Relaxed structures: HfTiSiGe

In HfTiSiGe, every Ti atom was replaced by V, Zr or Ta. Each began in the structure of HfTiSiGe, and the atoms and the lattice relaxed within its symmetry.

HfTiSiGe (Pmm2), unstable to distortion according to a learned potential, relaxed in PBE (VASP):
{"group": "Pmm2", "cell": {"a": 3.808, "b": 7.508, "c": 4.758}, "sites": [["Ge", "2g", 0, 0.2623, 0.5513], ["Hf", "1a", 0, 0, 0.0236], ["Hf", "1c", 0.5, 0, 0.5218], ["Si", "2h", 0.5, 0.2622, 0.0526], ["Ti", "1b", 0, 0.5, 0.0746], ["Ti", "1d", 0.5, 0.5, 0.5783]]}

HfVSiGe (Pmm2), unstable to distortion according to a learned potential, relaxed in PBE (VASP):
{"group": "Pmm2", "cell": {"a": 3.674, "b": 7.519, "c": 4.646}, "sites": [["Ge", "2g", 0, 0.2696, 0.5357], ["Hf", "1a", 0, 0, 0.0578], ["Hf", "1c", 0.5, 0, 0.5587], ["Si", "2h", 0.5, 0.271, 0.0347], ["V", "1b", 0, 0.5, 0.0689], ["V", "1d", 0.5, 0.5, 0.5797]]}

HfZrSiGe (Pmm2), unstable to distortion according to a learned potential, relaxed in PBE (VASP):
{"group": "Pmm2", "cell": {"a": 3.945, "b": 7.583, "c": 4.98}, "sites": [["Ge", "2g", 0, 0.2481, 0.5516], ["Hf", "1a", 0, 0, 0.0188], ["Hf", "1c", 0.5, 0, 0.5161], ["Si", "2h", 0.5, 0.2477, 0.0518], ["Zr", "1b", 0, 0.5, 0.0811], ["Zr", "1d", 0.5, 0.5, 0.5832]]}

HfZrSiGe (Pmm2), held on the lattice of HfTiSiGe, relaxed in PBE (VASP):
{"group": "Pmm2", "cell": {"a": 3.808, "b": 7.507, "c": 4.758}, "sites": [["Ge", "2g", 0, 0.2483, 0.5515], ["Hf", "1a", 0, 0, 0.0205], ["Hf", "1c", 0.5, 0, 0.5183], ["Si", "2h", 0.5, 0.248, 0.0517], ["Zr", "1b", 0, 0.5, 0.0795], ["Zr", "1d", 0.5, 0.5, 0.5814]]}
